PdRu3SiGe3 (Pm)

This crystal was derived from PdNi3SiGe3 (Pm; itself made from NiGe by substitution) by replacing Ni by Ru.

PBEsol: plane-wave DFT (VASP), gave the structure
SevenNet-0: machine-learned potential, relaxed for itself

Computing times, on virtual CPUs of a shared server
Method | k-points | One run
PBEsol (VASP) | 7×11×6 | 2.4 min on 8 CPUs
r2SCAN (VASP) | 7×11×6 | 6.3 min on 6 CPUs
SevenNet-0 | n/a | under 1 s on 1 CPU
One run is the wall time to compute the 8-atom cell from scratch, at fixed geometry with those k-points, plus any analysis of its bands, orbitals and charges, which differs between methods.

The cell's proportions changed by 24% as it relaxed. The density of states is a broadened average over interpolated bands, and can be 20% or more from the value at the Fermi level itself.

data_PdRu3SiGe3
_symmetry_space_group_name_H-M 'Pm'
_symmetry_Int_Tables_number 6
_cell_length_a 5.837
_cell_length_b 3.068
_cell_length_c 6.461
_cell_angle_alpha 90
_cell_angle_beta 90.7
_cell_angle_gamma 90
loop_
_atom_site_label
_atom_site_fract_x
_atom_site_fract_y
_atom_site_fract_z
Si1 0.3025 0.5 0.9488
Ru1 0.4905 0.5 0.2938
Ru2 0.0119 0 0.8074
Ru3 0.9967 0.5 0.1908
Ge1 0.6924 0 0.0603
Ge2 0.1914 0 0.4416
Ge3 0.8132 0.5 0.5499
Pd1 0.5013 0 0.7074

Property | PBEsol | SevenNet-0
Formation energy (eV/atom) | −0.406 | −0.406
Volume per atom (Å³) | 14.46 | 15.21
Bulk modulus (GPa) | n/a | 135
Density of states at E_F (states/eV per atom) | 0.46 | n/a

It has no band gap in PBEsol, and the states at the Fermi level are mainly Ru d.

At 0 K, SevenNet-0 finds no imaginary vibration in a supercell of 16 atoms.